Relaxed structures: Rb2OsO4

Films of Rb2OsO4 with (101) faces were cut to different thicknesses. Each has the bulk's composition, and bare surfaces. Indices refer to the conventional cell of the ordered crystal (I-42m). The in-plane lattice was held at the bulk's, and all atoms relaxed.

The (101) surface of Rb2OsO4 (I-42m), 5.1 Å film, relaxed in HSE06 (VASP):
7
Lattice="6.2528 0.0014 0 -2.7741 5.6037 0 0 0 15.5482" pbc="T T F"
Rb 5.932 0.379 6.572
O 2.679 0.745 6.636
O 4.486 2.431 7.606
Os 2.742 2.105 7.774
O 2.26 3.813 7.942
O 1.552 1.444 8.912
Rb -0.22 4.197 8.976

The (101) surface of Rb2OsO4 (I-42m), 5.1 Å film, relaxed in PBEsol (VASP):
7
Lattice="6.1436 0.0002 0 -2.7267 5.5054 0 0 0 15.5482" pbc="T T F"
Rb 5.843 0.335 6.564
O 2.601 0.713 6.621
O 4.426 2.436 7.465
Os 2.698 2.073 7.774
O 2.255 3.783 8.083
O 1.521 1.383 8.927
Rb -0.256 4.12 8.984

The (101) surface of Rb2OsO4 (I-42m), 5.1 Å film, relaxed in r2SCAN (VASP):
7
Lattice="6.1511 0.0339 0 -2.6999 5.527 0 0 0 15.5482" pbc="T T F"
Rb 5.861 0.356 6.535
O 2.63 0.741 6.628
O 4.445 2.46 7.496
Os 2.713 2.104 7.774
O 2.264 3.814 8.052
O 1.529 1.424 8.921
Rb -0.249 4.148 9.014

The (101) surface of Rb2OsO4 (I-42m), 10.2 Å film, relaxed in HSE06 (VASP):
14
Lattice="6.2528 0.0014 0 -2.7741 5.6037 0 0 0 20.629" pbc="T T F"
O 2.35 1.268 6.238
Rb 6.025 0.223 6.709
O 4.481 2.465 7.325
Os 2.771 2.155 7.696
O 2.478 3.72 8.516
O 1.733 1.207 8.808
Rb -0.327 4.028 9.21
Rb 2.351 2.366 11.419
O -1.092 2.959 11.821
O 0.83 4.743 12.113
Os -0.702 4.311 12.933
O 1.59 0.377 13.304
Rb 5.148 0.767 13.919
O -1.311 3.54 14.391

The (101) surface of Rb2OsO4 (I-42m), 10.2 Å film, relaxed in PBEsol (VASP):
14
Lattice="6.1436 0.0002 0 -2.7267 5.5054 0 0 0 20.629" pbc="T T F"
O 2.258 1.272 6.257
Rb 5.906 0.192 6.784
O 4.414 2.46 7.296
Os 2.715 2.127 7.735
O 2.501 3.657 8.665
O 1.637 1.177 8.825
Rb -0.329 3.951 9.232
Rb 2.307 2.315 11.397
O -1.051 2.845 11.804
O 0.787 4.721 11.964
Os -0.679 4.234 12.894
O 1.592 0.398 13.333
Rb 5.042 0.729 13.844
O -1.242 3.444 14.372

The (101) surface of Rb2OsO4 (I-42m), 10.2 Å film, relaxed in r2SCAN (VASP):
14
Lattice="6.1511 0.0339 0 -2.6999 5.527 0 0 0 20.629" pbc="T T F"
O 2.304 1.296 6.236
Rb 5.942 0.196 6.727
O 4.449 2.475 7.289
Os 2.749 2.148 7.715
O 2.532 3.681 8.634
O 1.667 1.202 8.799
Rb -0.311 3.964 9.228
Rb 2.313 2.335 11.401
O -1.039 2.881 11.83
O 0.798 4.757 11.994
Os -0.672 4.271 12.914
O 1.567 0.413 13.34
Rb 5.012 0.773 13.902
O -1.237 3.494 14.393

The (101) surface of Rb2OsO4 (I-42m), 15.2 Å film, relaxed in HSE06 (VASP):
21
Lattice="6.2528 0.0014 0 -2.7741 5.6037 0 0 0 25.7097" pbc="T T F"
Rb 6.005 0.308 6.507
O 2.599 0.846 6.481
O 4.529 2.493 7.294
Os 2.831 2.13 7.676
O 2.364 3.808 8.048
O 1.811 1.385 8.94
Rb -0.244 4.149 9.011
O -1.193 3.156 11.545
Rb 2.375 2.288 11.571
O 0.871 4.673 12.198
Os -0.734 4.264 12.855
O 1.694 0.28 13.512
Rb 5.142 0.57 14.139
O -1.523 3.362 14.164
Rb -1.054 4.652 16.698
O 1.809 5.268 16.77
O 0.256 1.234 17.662
Os 4.798 0.909 18.034
O 4.37 2.592 18.416
O 3.75 0.132 19.228
Rb 1.757 2.944 19.202

The (101) surface of Rb2OsO4 (I-42m), 15.2 Å film, relaxed in PBEsol (VASP):
21
Lattice="6.1436 0.0002 0 -2.7267 5.5054 0 0 0 25.7097" pbc="T T F"
O 2.504 0.899 6.488
Rb 5.88 0.312 6.622
O 4.437 2.522 7.315
Os 2.745 2.136 7.742
O 2.346 3.801 8.277
O 1.664 1.349 8.946
Rb -0.282 4.092 9.096
Rb 2.303 2.226 11.556
O -1.165 3.022 11.557
O 0.854 4.612 12.15
Os -0.734 4.17 12.855
O 1.685 0.283 13.559
Rb 5.047 0.523 14.154
O -1.571 3.274 14.153
Rb -1.004 4.54 16.613
O 1.818 5.066 16.764
O 0.295 1.26 17.433
Os 4.77 0.879 17.968
O 4.365 2.567 18.395
Rb 1.744 2.879 19.088
O 3.769 0.114 19.222

The (101) surface of Rb2OsO4 (I-42m), 15.2 Å film, relaxed in r2SCAN (VASP):
21
Lattice="6.1511 0.0339 0 -2.6999 5.527 0 0 0 25.7097" pbc="T T F"
O 2.565 0.951 6.44
Rb 5.955 0.29 6.589
O 4.514 2.51 7.333
Os 2.813 2.145 7.728
O 2.438 3.801 8.298
O 1.71 1.348 8.9
Rb -0.225 4.093 9.096
Rb 2.331 2.234 11.543
O -1.124 3.02 11.566
O 0.876 4.618 12.174
Os -0.72 4.181 12.855
O 1.663 0.277 13.536
O -1.581 3.303 14.144
Rb 5.033 0.557 14.167
Rb -1.018 4.585 16.614
O 1.814 5.135 16.81
O 0.238 1.315 17.412
Os 4.739 0.95 17.981
O 4.311 2.636 18.377
Rb 1.682 2.942 19.121
O 3.779 0.198 19.27
